TaTiO4 (P-421m)

This crystal was built from TaNbO4 (P-421m; itself made from NbO2 by substitution) by replacing Nb by Ti.

How was it computed?
We optimised the atoms and lattice with plane-wave PBEsol in VASP, keeping the symmetry. For comparison we relaxed it with the machine-learned potential MACE-MPA-0.

Computing times, on virtual CPUs of a shared server
Method | k-points | One run
PBEsol (VASP) | 7×7×6 | 2.4 min on 4 CPUs
MACE-MPA-0 | n/a | under 1 s on 1 CPU
One run is the wall time to compute the 12-atom cell from scratch, at fixed geometry with those k-points, plus any analysis of its bands, orbitals and charges, which differs between methods.

The density of states is a broadened average over interpolated bands, and can be 20% or more from the value at the Fermi level itself. The orbitals' densities at the program's own Fermi level add up to more than the PBEsol density of states. Two such values in three are over 10% too low, and some by half. PBEsol often misses the gap of magnetic compounds like this one. Bulk TaTiO4 was computed with parallel spins. At its relaxed geometry under PBEsol, one antiparallel start ends within 15 meV per magnetic atom, so the true order is left open.

Where are the atoms?
The crystal is tetragonal, P-421m (No. 113), with a = 4.721 Å, c = 6.002 Å. Its sites are O 4e (0.301, 0.199, 0.122), 4e (0.299, 0.201, 0.628); Ti 2c (1/2, 0, 0.380); Ta 2c (0, 1/2, 0.133).

What does the calculation predict?
Formation energy (eV/atom): PBEsol gives −2.967
Spin moment per atom (μB): PBEsol gives 0.14
Volume per atom (Å³): PBEsol gives 11.15, MACE-MPA-0 gives 11.49
Bulk modulus (GPa): MACE-MPA-0 gives 194
Density of states within 0.4 eV of E_F (states/eV per atom): PBEsol gives 0.47

It has no band gap in PBEsol, and the states at the Fermi level are mainly Ti d and Ta d.

What has been measured?
A sample of this composition has been made, with a cell that fits P42/mnm (quoted by Hiroi, 2015).

What is known of its stability?
At 0 K, MACE-MPA-0 finds no imaginary vibration in a supercell of 48 atoms.